Relaxed structures: InAlTe3

Shear strain was applied to InAlTe3 between [010] and [001]. The strain is the decrease of the right angle between them, in hundredths of a radian. Indices refer to the conventional cell of the ordered crystal (P21/m). Only the atoms relaxed in the strained cells.

InAlTe3 (P21/m), relaxed in HSE06+D3 (VASP):
{"group": "P2_1/m", "cell": {"a": 8.336, "b": 4.117, "c": 10.578, "beta": 102.74}, "sites": [["Al", "2e", 0.4839, 0.75, 0.6227], ["In", "2e", 0.1639, 0.75, 0.1017], ["Te", "2e", 0.049, 0.75, 0.8281], ["Te", "2e", 0.2923, 0.25, 0.5241], ["Te", "2e", 0.4245, 0.25, 0.1316]]}

InAlTe3 (P21/m), relaxed in rVV10 (our DFT code):
{"group": "P2_1/m", "cell": {"a": 8.242, "b": 4.2, "c": 10.494, "beta": 101.05}, "sites": [["Al", "2e", 0.4758, 0.75, 0.6234], ["In", "2e", 0.1648, 0.75, 0.1043], ["Te", "2e", 0.0577, 0.75, 0.8225], ["Te", "2e", 0.2831, 0.25, 0.5231], ["Te", "2e", 0.4326, 0.25, 0.1276]]}

InAlTe3 (P21/m), relaxed in r2SCAN+D3(BJ) (our DFT code):
{"group": "P2_1/m", "cell": {"a": 8.253, "b": 4.124, "c": 10.476, "beta": 101.76}, "sites": [["Al", "2e", 0.4819, 0.75, 0.6225], ["In", "2e", 0.1623, 0.75, 0.104], ["Te", "2e", 0.0563, 0.75, 0.8269], ["Te", "2e", 0.2886, 0.25, 0.5259], ["Te", "2e", 0.4248, 0.25, 0.1309]]}

InAlTe3 (P21/m), +1.2% shear strain between [010] and [001], relaxed in HSE06+D3 (VASP):
{"group": "P-1", "cell": {"a": 4.117, "b": 8.337, "c": 10.578, "alpha": 77.26, "beta": 89.31, "gamma": 89.85}, "sites": [["Al", "2i", 0.2521, 0.4839, 0.3774], ["In", "2i", 0.2523, 0.1639, 0.8983], ["Te", "2i", 0.2414, 0.0491, 0.1719], ["Te", "2i", 0.25, 0.7077, 0.5241], ["Te", "2i", 0.2525, 0.5755, 0.1317]]}

InAlTe3 (P21/m), +1.2% shear strain between [010] and [001], relaxed in rVV10 (our DFT code):
{"group": "P-1", "cell": {"a": 4.201, "b": 8.243, "c": 10.493, "alpha": 78.95, "beta": 89.31, "gamma": 89.86}, "sites": [["Al", "2i", 0.2513, 0.4758, 0.3767], ["In", "2i", 0.253, 0.1648, 0.8957], ["Te", "2i", 0.2427, 0.0577, 0.1776], ["Te", "2i", 0.2494, 0.5674, 0.1276], ["Te", "2i", 0.2509, 0.7169, 0.5231]]}

InAlTe3 (P21/m), +1.2% shear strain between [010] and [001], relaxed in r2SCAN+D3(BJ) (our DFT code):
{"group": "P-1", "cell": {"a": 4.124, "b": 8.252, "c": 10.476, "alpha": 78.27, "beta": 89.31, "gamma": 89.86}, "sites": [["Al", "2i", 0.2516, 0.4817, 0.3775], ["In", "2i", 0.2527, 0.1623, 0.896], ["Te", "2i", 0.2427, 0.0564, 0.1731], ["Te", "2i", 0.2502, 0.5752, 0.131], ["Te", "2i", 0.2505, 0.7114, 0.5259]]}

InAlTe3 (P21/m), +2.4% shear strain between [010] and [001], relaxed in HSE06+D3 (VASP):
{"group": "P-1", "cell": {"a": 4.117, "b": 8.337, "c": 10.578, "alpha": 77.26, "beta": 88.62, "gamma": 89.7}, "sites": [["Al", "2i", 0.2541, 0.4838, 0.3774], ["In", "2i", 0.2546, 0.1638, 0.8982], ["Te", "2i", 0.2328, 0.0492, 0.1719], ["Te", "2i", 0.2501, 0.7078, 0.5241], ["Te", "2i", 0.255, 0.5756, 0.1318]]}

InAlTe3 (P21/m), +2.4% shear strain between [010] and [001], relaxed in rVV10 (our DFT code):
{"group": "P-1", "cell": {"a": 4.201, "b": 8.243, "c": 10.493, "alpha": 78.95, "beta": 88.62, "gamma": 89.72}, "sites": [["Al", "2i", 0.2527, 0.4757, 0.3767], ["In", "2i", 0.256, 0.1648, 0.8956], ["Te", "2i", 0.2354, 0.0577, 0.1776], ["Te", "2i", 0.2488, 0.5674, 0.1277], ["Te", "2i", 0.2517, 0.717, 0.5229]]}

InAlTe3 (P21/m), +2.4% shear strain between [010] and [001], relaxed in r2SCAN+D3(BJ) (our DFT code):
{"group": "P-1", "cell": {"a": 4.124, "b": 8.252, "c": 10.476, "alpha": 78.27, "beta": 88.62, "gamma": 89.71}, "sites": [["Al", "2i", 0.253, 0.4818, 0.3775], ["In", "2i", 0.2553, 0.1623, 0.8959], ["Te", "2i", 0.2354, 0.0565, 0.1731], ["Te", "2i", 0.2506, 0.5752, 0.1311], ["Te", "2i", 0.2512, 0.7115, 0.5259]]}

InAlTe3 (P21/m), +3.6% shear strain between [010] and [001], relaxed in HSE06+D3 (VASP):
{"group": "P-1", "cell": {"a": 4.117, "b": 8.337, "c": 10.579, "alpha": 77.26, "beta": 87.94, "gamma": 89.55}, "sites": [["Al", "2i", 0.2561, 0.4839, 0.3776], ["In", "2i", 0.257, 0.1637, 0.8982], ["Te", "2i", 0.2247, 0.0493, 0.1719], ["Te", "2i", 0.2502, 0.7078, 0.5241], ["Te", "2i", 0.2567, 0.5756, 0.132]]}

InAlTe3 (P21/m), +3.6% shear strain between [010] and [001], relaxed in rVV10 (our DFT code):
{"group": "P-1", "cell": {"a": 4.201, "b": 8.243, "c": 10.494, "alpha": 78.95, "beta": 87.94, "gamma": 89.58}, "sites": [["Al", "2i", 0.2541, 0.4755, 0.3768], ["In", "2i", 0.259, 0.1648, 0.8955], ["Te", "2i", 0.2281, 0.0578, 0.1776], ["Te", "2i", 0.2483, 0.5673, 0.1279], ["Te", "2i", 0.2525, 0.7171, 0.5227]]}

InAlTe3 (P21/m), +3.6% shear strain between [010] and [001], relaxed in r2SCAN+D3(BJ) (our DFT code):
{"group": "P-1", "cell": {"a": 4.124, "b": 8.252, "c": 10.477, "alpha": 78.26, "beta": 87.94, "gamma": 89.57}, "sites": [["Al", "2i", 0.2545, 0.4816, 0.3776], ["In", "2i", 0.2579, 0.1622, 0.8958], ["Te", "2i", 0.228, 0.0566, 0.1731], ["Te", "2i", 0.2509, 0.5752, 0.1313], ["Te", "2i", 0.2518, 0.7116, 0.5257]]}
